Relaxed structures: TiNiSi2

Films of TiNiSi2 with (001) faces were cut to different thicknesses. Each has the bulk's composition, and bare surfaces. Indices refer to the conventional cell of the ordered crystal (Pmmn). The in-plane lattice was held at the bulk's, and all atoms relaxed.

TiNiSi2 (Pmmn), relaxed in RPBE (SIESTA):
{"group": "Pmmn", "origin": 2, "cell": {"a": 3.918, "b": 5.695, "c": 4.928}, "sites": [["Ni", "2a", 0.25, 0.25, 0.3103], ["Si", "4e", 0.25, 0.5278, 0.6687], ["Ti", "2b", 0.25, 0.75, 0.141]]}

The (001) surface of TiNiSi2 (Pmmn), 4.8 Å film, relaxed in PBEsol (VASP):
8
Lattice="3.842 0 0 0 5.5951 0 0 0 16.4811" pbc="T T F"
Ti 1.921 0 6.902
Si 0 1.583 7.115
Si 0 4.012 7.115
Ni 1.921 2.798 7.505
Ni 0 0 8.976
Si 1.921 1.215 9.366
Si 1.921 4.38 9.366
Ti 0 2.798 9.579

The (001) surface of TiNiSi2 (Pmmn), 4.8 Å film, relaxed in RPBE (SIESTA):
8
Lattice="3.9185 0 0 0 5.6955 0 0 0 16.4811" pbc="T T F"
Ti 1.959 0 6.899
Si 0 1.613 7.056
Si 0 4.083 7.056
Ni 1.959 2.848 7.495
Ni 0 0 8.986
Si 1.959 1.235 9.425
Si 1.959 4.461 9.425
Ti 0 2.848 9.582

The (001) surface of TiNiSi2 (Pmmn), 9.7 Å film, relaxed in PBEsol (VASP):
16
Lattice="3.842 0 0 0 5.5951 0 0 0 21.3224" pbc="T T F"
Ti 1.921 0 6.766
Si 0 1.582 7.168
Si 0 4.013 7.168
Ni 1.921 2.798 7.45
Ni 0 0 8.997
Si 1.921 1.232 9.104
Si 1.921 4.363 9.104
Ti 0 2.798 9.935
Ti 1.921 0 11.387
Si 0 1.565 12.219
Si 0 4.03 12.219
Ni 1.921 2.798 12.325
Ni 0 0 13.872
Si 1.921 1.215 14.155
Si 1.921 4.38 14.155
Ti 0 2.798 14.557

The (001) surface of TiNiSi2 (Pmmn), 9.7 Å film, relaxed in RPBE (SIESTA):
16
Lattice="3.9185 0 0 0 5.6955 0 0 0 21.3224" pbc="T T F"
Ti 1.959 0 6.698
Si 0 1.618 7.06
Si 0 4.078 7.06
Ni 1.959 2.848 7.386
Ni 0 0 8.943
Si 1.959 1.248 9.075
Si 1.959 4.447 9.075
Ti 0 2.848 9.92
Ti 1.959 0 11.403
Si 0 1.6 12.247
Si 0 4.096 12.247
Ni 1.959 2.848 12.379
Ni 0 0 13.936
Si 1.959 1.23 14.263
Si 1.959 4.465 14.263
Ti 0 2.848 14.625

The (001) surface of TiNiSi2 (Pmmn), 14.5 Å film, relaxed in PBEsol (VASP):
24
Lattice="3.842 0 0 0 5.5951 0 0 0 26.1637" pbc="T T F"
Ti 1.921 0 6.765
Si 0 1.583 7.168
Si 0 4.013 7.168
Ni 1.921 2.798 7.438
Ni 0 0 9.001
Si 1.921 1.237 9.094
Si 1.921 4.358 9.094
Ti 0 2.798 9.958
Ti 1.921 0 11.356
Ni 1.921 2.798 12.178
Si 0 1.553 12.254
Si 0 4.042 12.254
Si 1.921 1.245 13.91
Si 1.921 4.35 13.91
Ni 0 0 13.985
Ti 0 2.798 14.808
Ti 1.921 0 16.205
Si 0 1.56 17.07
Si 0 4.035 17.07
Ni 1.921 2.798 17.163
Ni 0 0 18.726
Si 1.921 1.215 18.995
Si 1.921 4.38 18.995
Ti 0 2.798 19.398

The (001) surface of TiNiSi2 (Pmmn), 14.5 Å film, relaxed in RPBE (SIESTA):
24
Lattice="3.9185 0 0 0 5.6955 0 0 0 26.1637" pbc="T T F"
Ti 1.959 0 6.657
Si 0 1.617 7.024
Si 0 4.078 7.024
Ni 1.959 2.848 7.331
Ni 0 0 8.912
Si 1.959 1.254 9.023
Si 1.959 4.441 9.023
Ti 0 2.848 9.902
Ti 1.959 0 11.331
Si 0 1.589 12.246
Ni 1.959 2.848 12.165
Si 0 4.106 12.246
Si 1.959 1.259 13.918
Si 1.959 4.437 13.918
Ni 0 0 13.999
Ti 0 2.848 14.833
Ti 1.959 0 16.262
Si 0 1.594 17.141
Si 0 4.102 17.141
Ni 1.959 2.848 17.251
Ni 0 0 18.833
Si 1.959 1.23 19.139
Si 1.959 4.465 19.139
Ti 0 2.848 19.507
